Relaxed structures: Ba2TiSnO6

In Ba2TiSnO6, a fraction x of the Ba atoms was replaced by Sr. Every composition used one cell of 10 atoms with 2 of these sites, and the atoms and the lattice relaxed.

Ba2TiSnO6 (P4mm), relaxed in LDA:
{"group": "P4mm", "cell": {"a": 5.65, "c": 4.066}, "sites": [["Ba", "2c", 0, 0.5, 0.9987], ["O", "1a", 0, 0, 0.0254], ["O", "1b", 0.5, 0.5, 0.0079], ["O", "4d", 0.243, 0.243, 0.5118], ["Sn", "1b", 0.5, 0.5, 0.5067], ["Ti", "1a", 0, 0, 0.4733]]}
